Mg4MnO6 (R-3c)

The starting structure is that of Ca4PdO6 (R-3c), with Pd replaced by Mn, and Ca replaced by Mg.

VASP relaxed the atoms and the lattice in PBE+U, with PBE PAW potentials (O, Mg, Mn_pv), a 520 eV cutoff, Gaussian smearing of 0.05 eV, U = 3.9 eV on Mn d and 4×4×4 k-points along the computed cell's own vectors. r2SCAN was run once at that geometry, with no U, from the same starting spins. The spins are collinear and spin–orbit coupling is left out, so no moment has an orbital part. An atom's moment is the part within a sphere round it, so the atoms' moments needn't add up to the cell's. In a test, such moments on V to Ni lay typically 0.2 to 0.4 μB from measured ordered moments. In a test, a search of spin orders like the one below ended with antiparallel spins for three in four known antiferromagnets, and with parallel ones for seven in eight ferromagnets.

Computing times, on virtual CPUs of a shared Intel Xeon server
Method | k-points | Work | Runs | Total CPU time
PBE+U (VASP) | 4×4×4 | 1 cell of 22 atoms, relaxed | 4 | 25 min
r2SCAN (VASP) | 4×4×4 | 1 cell of 22 atoms, fixed geometry | 1 | 18 min
A total includes any relaxation, mostly from another method's geometry, and further runs for band edges, spin states, other properties or references, whose cells and meshes can differ.

A machine-learned potential finds that the relaxed structure, once disturbed, distorts and gains about 24 meV per atom or more. The PBE+U formation energy is against the pure elements, each relaxed by the same method but with no U on Mn. It includes the fitted corrections of Wang et al. (2021) that the Materials Project uses: −0.687 eV for each O and −1.668 eV for each Mn. In a test on known compounds, such values lay typically 0.05 eV per atom from measured enthalpies, and over 0.18 in one case of ten. It doesn't show whether the crystal is stable against other compounds.

The crystal is trigonal (R-3c). Its 22-atom cell in POSCAR format:
Mg4MnO6
1.0
4.4109 2.5467 3.4019
-4.4109 2.5467 3.4019
0 -5.0933 3.4019
O Mg Mn
12 8 2
Direct
0.8058 0.4688 0.5504
0.5504 0.8058 0.4688
0.4688 0.5504 0.8058
0.0312 0.6942 0.9496
0.9496 0.0312 0.6942
0.6942 0.9496 0.0312
0.1942 0.5312 0.4496
0.4496 0.1942 0.5312
0.5312 0.4496 0.1942
0.9688 0.3058 0.0504
0.3058 0.0504 0.9688
0.0504 0.9688 0.3058
0.25 0.25 0.25
0.75 0.75 0.75
0.0798 0.4202 0.75
0.75 0.0798 0.4202
0.4202 0.75 0.0798
0.9202 0.5798 0.25
0.25 0.9202 0.5798
0.5798 0.25 0.9202
0 0 0
0.5 0.5 0.5

Spin moments in μB, in the same order of atoms:
PBE+U: 0.03 0.03 0.03 −0.03 −0.03 −0.03 0.03 0.03 0.03 −0.03 −0.03 −0.03 0.00 0.00 0.00 0.00 0.00 0.00 0.00 0.00 3.02 −3.02
r2SCAN: 0.00 0.00 0.00 0.00 0.00 0.00 0.00 0.00 0.00 0.00 0.00 0.00 0.00 0.00 0.00 0.00 0.00 0.00 0.00 0.00 2.84 −2.84

Net spin moment of the 22-atom cell: PBE+U gives 0.00 μB, r2SCAN gives 0.00 μB
Formation energy: PBE+U gives −2.553 eV/atom
Volume: PBE+U gives 10.42 Å³ per atom

In PBE+U the state given has antiparallel spins that cancel, and a gap at the computed k-points. Its spins started with sizes of 5 μB on Mn. The crystal was first relaxed from a start with parallel spins, and one other pattern of signs was then tried at that geometry. That lay 4 meV per atom of Mn below the first state, so it was relaxed in its turn and is the one given. The first had parallel spins, with a net moment of 6.00 μB for this cell. So small a difference leaves the true order open. The relaxation kept the symmetry of the atoms and their starting spins. Any distortions of under 0.02 Å were then averaged out.